Relaxed structures: Sb2Se3

Sheets with different numbers of (100) layers were taken from layered Sb2Se3, stacked as in the bulk. Each sheet stands free in vacuum, and its atoms and in-plane lattice relaxed.

A sheet of Sb2Se3 (Pnma), 1 layer, relaxed in PBE+D3(BJ):
10
Lattice="9.8102 0 0 0 3.9912 0 0 0 18.0528" pbc="T T F"
Se 8.13 2.993 5.933
Sb 9.57 0.998 7.129
Se 4.662 0.998 7.251
Sb 6.322 2.993 8.231
Se 1.599 2.993 8.669
Se 8.211 0.998 9.384
Sb 3.488 0.998 9.822
Se 5.148 2.993 10.802
Sb 0.24 2.993 10.924
Se 1.68 0.998 12.12

A sheet of Sb2Se3 (Pnma), 3 layers, relaxed in PBE+D3(BJ):
30
Lattice="11.2521 0 0 0 3.9831 0 0 0 29.7457" pbc="T T F"
Se 9.044 2.987 6.341
Se 6.079 0.996 7.264
Sb 10.707 0.996 7.262
Se 1.516 2.987 8.382
Sb 7.343 2.987 8.554
Sb 3.648 0.996 9.284
Se 9.686 0.996 9.652
Se 5.064 2.987 10.499
Sb 0.39 2.987 10.766
Se 2.209 0.996 11.567
Se 7.867 2.987 12.32
Sb 6.081 0.996 13.097
Se 10.665 0.996 13.349
Se 4.113 2.987 14.228
Sb 9.323 2.987 14.623
Sb 1.929 0.996 15.123
Se 7.139 0.996 15.517
Se 0.587 2.987 16.397
Sb 5.172 2.987 16.649
Se 3.385 0.996 17.425
Se 9.043 2.987 18.179
Sb 10.862 0.996 18.98
Se 6.188 0.996 19.247
Se 1.567 2.987 20.093
Sb 7.604 2.987 20.462
Sb 3.909 0.996 21.191
Se 9.736 0.996 21.364
Sb 0.545 2.987 22.483
Se 5.174 2.987 22.481
Se 2.208 0.996 23.404
